Relaxed structures: PtPd3Au2

Films of PtPd3Au2 were cut with (110) or (101) faces. Each has the bulk's composition, and bare surfaces. Indices refer to the conventional cell of the ordered crystal (P4/mmm). On the tetragonal axes of the simpler crystal in which Pt and Au aren't told apart, (110) is of the type {110} and (101) is of the type {301}. The in-plane lattice was held at the bulk's, and all atoms relaxed.

The (110) surface of PtPd3Au2 (P4/mmm), 11.9 Å film, relaxed in r2SCAN:
36
Lattice="11.9452 0 0 0 3.9837 0 0 0 22.8862" pbc="T T F"
Au 2.059 0 6.409
Au 9.887 0 6.409
Pd 0 1.992 6.442
Pd 4.126 1.992 6.5
Pd 7.82 1.992 6.5
Pt 5.973 0 6.674
Pd 0 0 8.402
Au 2.003 1.992 8.414
Au 9.943 1.992 8.414
Pd 3.992 0 8.491
Pd 7.953 0 8.491
Pt 5.973 1.992 8.542
Au 1.986 0 10.439
Au 9.959 0 10.439
Pd 0 1.992 10.433
Pt 5.973 0 10.45
Pd 4.023 1.992 10.466
Pd 7.922 1.992 10.466
Pd 4.023 0 12.42
Pd 7.922 0 12.42
Au 1.986 1.992 12.447
Pt 5.973 1.992 12.436
Au 9.959 1.992 12.447
Pd 0 0 12.454
Pt 5.973 0 14.344
Pd 3.992 1.992 14.395
Pd 7.953 1.992 14.395
Au 2.003 0 14.473
Au 9.943 0 14.473
Pd 0 1.992 14.484
Pt 5.973 1.992 16.212
Pd 0 0 16.444
Pd 4.126 0 16.386
Pd 7.82 0 16.386
Au 2.059 1.992 16.477
Au 9.887 1.992 16.477

The (110) surface of PtPd3Au2 (P4/mmm), 11.9 Å film, relaxed in PBEsol:
36
Lattice="11.8011 0 0 0 3.9557 0 0 0 22.8862" pbc="T T F"
Au 2.029 0 6.448
Au 9.772 0 6.448
Pd 0 1.978 6.492
Pd 4.06 1.978 6.541
Pd 7.742 1.978 6.541
Pt 5.901 0 6.683
Pd 0 0 8.427
Au 1.978 1.978 8.439
Au 9.823 1.978 8.439
Pd 3.952 0 8.506
Pd 7.849 0 8.506
Pt 5.901 1.978 8.55
Au 1.965 0 10.447
Au 9.836 0 10.447
Pd 0 1.978 10.441
Pt 5.901 0 10.461
Pd 3.974 1.978 10.469
Pd 7.827 1.978 10.469
Pd 0 0 12.445
Pd 3.974 0 12.417
Pd 7.827 0 12.417
Au 1.965 1.978 12.439
Pt 5.901 1.978 12.425
Au 9.836 1.978 12.439
Pt 5.901 0 14.336
Au 1.978 0 14.447
Au 9.823 0 14.447
Pd 3.952 1.978 14.38
Pd 7.849 1.978 14.38
Pd 0 1.978 14.459
Pt 5.901 1.978 16.203
Pd 4.06 0 16.345
Pd 7.742 0 16.345
Pd 0 0 16.394
Au 2.029 1.978 16.438
Au 9.772 1.978 16.438

The (101) surface of PtPd3Au2 (P4/mmm), 13.6 Å film, relaxed in r2SCAN:
30
Lattice="12.2728 0 0 0 2.8169 0 0 0 25.7284" pbc="T T F"
Au 1.665 1.408 6.487
Pd 7.489 0 6.626
Pd 11.677 0 7.344
Pt 5.419 1.408 7.518
Au 9.396 1.408 8.103
Pd 3.285 0 8.279
Au 0.991 1.408 9.228
Pd 7.081 0 9.278
Pd 10.957 0 10.067
Pt 4.814 1.408 10.187
Au 8.731 1.408 11.014
Pd 2.61 0 11.072
Pd 6.412 0 11.943
Au 0.302 1.408 11.951
Pd 10.315 0 12.864
Pt 4.178 1.408 12.864
Pd 1.945 0 13.786
Au 8.054 1.408 13.778
Pd 5.746 0 14.656
Au 11.898 1.408 14.715
Pt 3.542 1.408 15.541
Pd 9.673 0 15.661
Pd 1.275 0 16.45
Au 7.365 1.408 16.501
Pd 5.071 0 17.45
Au 11.233 1.408 17.625
Pt 2.938 1.408 18.21
Pd 8.952 0 18.384
Pd 0.867 0 19.102
Au 6.691 1.408 19.241

The (101) surface of PtPd3Au2 (P4/mmm), 13.6 Å film, relaxed in PBEsol:
30
Lattice="12.128 0 0 0 2.7971 0 0 0 25.7284" pbc="T T F"
Au 1.641 1.399 6.536
Pd 7.434 0 6.657
Pd 11.537 0 7.396
Pt 5.37 1.399 7.531
Au 9.284 1.399 8.167
Pd 3.249 0 8.308
Pd 6.994 0 9.291
Au 0.982 1.399 9.254
Pd 10.832 0 10.1
Pt 4.762 1.399 10.19
Au 8.622 1.399 11.028
Pd 2.583 0 11.081
Pd 6.331 0 11.948
Au 0.304 1.399 11.961
Pd 10.193 0 12.864
Pt 4.129 1.399 12.864
Pd 1.927 0 13.781
Au 7.954 1.399 13.767
Pd 5.674 0 14.647
Au 11.764 1.399 14.701
Pt 3.496 1.399 15.539
Pd 9.553 0 15.628
Pd 1.263 0 16.437
Au 7.275 1.399 16.474
Pd 5.008 0 17.42
Au 11.102 1.399 17.562
Pt 2.888 1.399 18.197
Pd 8.849 0 18.333
Pd 0.824 0 19.071
Au 6.617 1.399 19.192

The (101) surface of PtPd3Au2 (P4/mmm), 13.6 Å film, relaxed in r2SCAN+SOC:
30
Lattice="12.2365 0 0 0 2.8165 0 0 0 25.7284" pbc="T T F"
Au 1.656 1.408 6.502
Pd 7.501 0 6.608
Pd 11.639 0 7.345
Pt 5.431 1.408 7.509
Au 9.369 1.408 8.121
Pd 3.289 0 8.27
Au 0.988 1.408 9.226
Pd 7.066 0 9.271
Pd 10.922 0 10.073
Pt 4.805 1.408 10.175
Au 8.697 1.408 11.022
Pd 2.606 0 11.063
Pd 6.386 0 11.947
Au 0.305 1.408 11.947
Pd 10.284 0 12.864
Pt 4.166 1.408 12.864
Pd 1.946 0 13.781
Au 8.027 1.408 13.782
Pd 5.726 0 14.666
Au 11.871 1.408 14.707
Pt 3.527 1.408 15.553
Pd 9.646 0 15.655
Pd 1.265 0 16.458
Au 7.344 1.408 16.503
Pd 5.043 0 17.458
Au 11.199 1.408 17.607
Pt 2.901 1.408 18.22
Pd 8.929 0 18.383
Pd 0.83 0 19.12
Au 6.675 1.408 19.227
